Relaxed structures: MgZnHfO4

In MgZnHfO4, every Zn atom was replaced by Cu, Cd or Sn. Each began in the structure of MgZnHfO4, and the atoms and the lattice relaxed within its symmetry.

MgZnHfO4 (Imma), relaxed in r2SCAN (VASP):
{"group": "Imma", "cell": {"a": 5.993, "b": 6.251, "c": 8.635}, "sites": [["Hf", "4a", 0, 0, 0], ["Mg", "4d", 0.25, 0.25, 0.75], ["O", "8h", 0, 0.0186, 0.7628], ["O", "8i", 0.2307, 0.25, 0.9956], ["Zn", "4e", 0, 0.25, 0.3615]]}

MgZnHfO4 (Imma), relaxed in PBEsol (Quantum ESPRESSO):
{"group": "Imma", "cell": {"a": 5.994, "b": 6.25, "c": 8.651}, "sites": [["Hf", "4a", 0, 0, 0], ["Mg", "4d", 0.25, 0.25, 0.75], ["O", "8h", 0, 0.0178, 0.7628], ["O", "8i", 0.2313, 0.25, 0.9962], ["Zn", "4e", 0, 0.25, 0.3608]]}

MgCuHfO4 (Imma), spin-polarized, relaxed in PBEsol (Quantum ESPRESSO):
{"group": "Imma", "cell": {"a": 6.025, "b": 6.262, "c": 8.547}, "sites": [["Cu", "4e", 0, 0.25, 0.3576], ["Hf", "4a", 0, 0, 0], ["Mg", "4d", 0.25, 0.25, 0.75], ["O", "8h", 0, 0.0197, 0.7596], ["O", "8i", 0.2289, 0.25, 0.997]]}

MgCdHfO4 (Imma), relaxed in PBEsol (Quantum ESPRESSO):
{"group": "Imma", "cell": {"a": 6.204, "b": 6.395, "c": 8.977}, "sites": [["Cd", "4e", 0, 0.25, 0.6403], ["Hf", "4a", 0, 0, 0], ["Mg", "4c", 0.25, 0.25, 0.25], ["O", "8h", 0, 0.0322, 0.2281], ["O", "8i", 0.2185, 0.25, 0.0078]]}

MgSnHfO4 (Imma), relaxed in PBEsol (Quantum ESPRESSO):
{"group": "Imma", "cell": {"a": 6.26, "b": 7.015, "c": 8.808}, "sites": [["Hf", "4d", 0.25, 0.25, 0.75], ["Mg", "4b", 0, 0, 0.5], ["O", "8h", 0, 0.0563, 0.736], ["O", "8i", 0.2293, 0.25, 0.5143], ["Sn", "4e", 0, 0.25, 0.1422]]}

MgCdHfO4 (Imma), held on the lattice of MgZnHfO4, relaxed in r2SCAN (VASP):
{"group": "Imma", "cell": {"a": 5.993, "b": 6.251, "c": 8.636}, "sites": [["Cd", "4e", 0, 0.25, 0.3593], ["Hf", "4a", 0, 0, 0], ["Mg", "4d", 0.25, 0.25, 0.75], ["O", "8h", 0, 0.0353, 0.7672], ["O", "8i", 0.2222, 0.25, 0.9891]]}

MgCdHfO4 (Imma), held on the lattice of MgZnHfO4, relaxed in PBEsol (Quantum ESPRESSO):
{"group": "Imma", "cell": {"a": 5.994, "b": 6.25, "c": 8.651}, "sites": [["Cd", "4e", 0, 0.25, 0.3587], ["Hf", "4a", 0, 0, 0], ["Mg", "4d", 0.25, 0.25, 0.75], ["O", "8h", 0, 0.0345, 0.767], ["O", "8i", 0.2231, 0.25, 0.9898]]}
